Relaxed structures: AmP

One point defect at a time was put into AmP: P vacancy; Am vacancy; P-on-Am antisite. The perfect cell has 32 atoms. In each cell the atoms and the lattice relaxed.

A neutral P vacancy in AmP (Fm-3m), 32-atom cell, spin-polarized, relaxed in PBEsol:
{"group": "Im-3m", "cell": {"a": 11.275}, "sites": [["Am", "8c", 0.25, 0.25, 0.25], ["Am", "12d", 0, 0.25, 0.5], ["Am", "12e", 0, 0, 0.2531], ["P", "6b", 0, 0, 0.5], ["P", "24h", 0, 0.2493, 0.2493]]}

A neutral P vacancy in AmP (Fm-3m), 32-atom cell, spin-polarized, relaxed in LDA:
{"group": "Im-3m", "cell": {"a": 11.152}, "sites": [["Am", "8c", 0.25, 0.25, 0.25], ["Am", "12d", 0, 0.25, 0.5], ["Am", "12e", 0, 0, 0.2521], ["P", "6b", 0, 0, 0.5], ["P", "24h", 0, 0.2494, 0.2494]]}

A neutral P vacancy in AmP (Fm-3m), 32-atom cell, spin-polarized, relaxed in r2SCAN:
{"group": "Im-3m", "cell": {"a": 11.581}, "sites": [["Am", "8c", 0.25, 0.25, 0.25], ["Am", "12d", 0, 0.25, 0.5], ["Am", "12e", 0, 0, 0.2563], ["P", "6b", 0, 0, 0.5], ["P", "24h", 0, 0.2485, 0.2485]]}

A neutral Am vacancy in AmP (Fm-3m), 32-atom cell, spin-polarized, relaxed in PBEsol:
{"group": "Im-3m", "cell": {"a": 11.232}, "sites": [["Am", "6b", 0, 0, 0.5], ["Am", "24h", 0, 0.2483, 0.2483], ["P", "8c", 0.25, 0.25, 0.25], ["P", "12d", 0, 0.25, 0.5], ["P", "12e", 0, 0, 0.2583]]}

A neutral Am vacancy in AmP (Fm-3m), 32-atom cell, spin-polarized, relaxed in LDA:
{"group": "Im-3m", "cell": {"a": 11.116}, "sites": [["Am", "6b", 0, 0, 0.5], ["Am", "24h", 0, 0.2482, 0.2482], ["P", "8c", 0.25, 0.25, 0.25], ["P", "12d", 0, 0.25, 0.5], ["P", "12e", 0, 0, 0.2581]]}

A neutral Am vacancy in AmP (Fm-3m), 32-atom cell, spin-polarized, relaxed in r2SCAN:
{"group": "Im-3m", "cell": {"a": 11.539}, "sites": [["Am", "6b", 0, 0, 0.5], ["Am", "24h", 0, 0.2481, 0.2481], ["P", "8c", 0.25, 0.25, 0.25], ["P", "12d", 0, 0.25, 0.5], ["P", "12e", 0, 0, 0.2607]]}

A neutral P-on-Am antisite in AmP (Fm-3m), 32-atom cell, spin-polarized, relaxed in PBEsol:
{"group": "Im-3m", "cell": {"a": 11.21}, "sites": [["Am", "6b", 0, 0, 0.5], ["Am", "24h", 0, 0.2489, 0.2489], ["P", "2a", 0, 0, 0], ["P", "8c", 0.25, 0.25, 0.25], ["P", "12d", 0, 0.25, 0.5], ["P", "12e", 0, 0, 0.244]]}

A neutral P-on-Am antisite in AmP (Fm-3m), 32-atom cell, spin-polarized, relaxed in LDA:
{"group": "Im-3m", "cell": {"a": 11.098}, "sites": [["Am", "6b", 0, 0, 0.5], ["Am", "24h", 0, 0.2489, 0.2489], ["P", "2a", 0, 0, 0], ["P", "8c", 0.25, 0.25, 0.25], ["P", "12d", 0, 0.25, 0.5], ["P", "12e", 0, 0, 0.2456]]}

A neutral P-on-Am antisite in AmP (Fm-3m), 32-atom cell, spin-polarized, relaxed in r2SCAN:
{"group": "Im-3m", "cell": {"a": 11.505}, "sites": [["Am", "6b", 0, 0, 0.5], ["Am", "24h", 0, 0.2488, 0.2488], ["P", "2a", 0, 0, 0], ["P", "8c", 0.25, 0.25, 0.25], ["P", "12d", 0, 0.25, 0.5], ["P", "12e", 0, 0, 0.2444]]}
